CuAsS (Pbcn)

This crystal was derived from CuAsSe (Pbcn) by replacing Se by S.

r2SCAN: meta-GGA DFT (our DFT code), gave the structure
HSE06: hybrid DFT (VASP), at the r2SCAN geometry
PBEsol: plane-wave DFT (our DFT code), relaxed for itself

Computing times, on virtual CPUs of a shared AMD EPYC server
Method | k-points | One run
r2SCAN (our DFT code) | 3×5×2 | 2.8 min on 16 CPUs
r2SCAN (VASP) | 3×5×2 | not given
PBEsol (our DFT code) | 3×5×2 | 2.9 min on 12 CPUs
TM (VASP) | 3×5×2 | not given
SOGGA11-X (VASP) | 2×3×1 | not given
HSE06 (VASP) | 4×6×2 | not given
One run is the wall time to compute the 72-atom cell from scratch, at fixed geometry with those k-points, plus any analysis of its bands, orbitals and charges, which differs between methods. HSE06 (VASP) takes its exact exchange from every second k-point along each axis.

The formation energy's elemental references include the S8 molecule.

data_CuAsS
_symmetry_space_group_name_H-M 'Pbcn'
_symmetry_Int_Tables_number 60
_cell_length_a 11.374
_cell_length_b 6.551
_cell_length_c 18.602
_cell_angle_alpha 90
_cell_angle_beta 90
_cell_angle_gamma 90
loop_
_atom_site_label
_atom_site_fract_x
_atom_site_fract_y
_atom_site_fract_z
Cu1 0.3261 0.0374 0.301
Cu2 0.3264 0.3041 0.1351
Cu3 0.6758 0.3704 0.0324
As1 0.0123 0.0077 0.6826
As2 0.0132 0.3584 0.3514
As3 0.0147 0.3158 0.0158
S1 0.1678 0.4769 0.1787
S2 0.3327 0.3043 0.0121
S3 0.3324 0.3638 0.3448

Cu has 1 As at 2.37 to 2.38 and 3 S at 2.28 to 2.31 Å.

Band gap (eV): r2SCAN gives 0.32, HSE06 gives 0.94, PBEsol gives 0.07
Formation energy (eV/atom): r2SCAN gives −0.249, PBEsol gives −0.186
Volume per atom (Å³): r2SCAN gives 19.25, PBEsol gives 18.84
Harmonic-mean electron mass (m_e): r2SCAN gives 0.392
Harmonic-mean hole mass (m_e): r2SCAN gives 0.20

In r2SCAN the gap is indirect; the valence edge is mainly S p and Cu d. SOGGA11-X typically makes a semiconductor's gap 1.6 eV too wide. The hybrid SOGGA11-X in the program VASP disagrees on the band gap, giving 2.62 eV.

At 0 K, the machine-learned potential PET-OMat-S finds no imaginary vibration at the zone centre.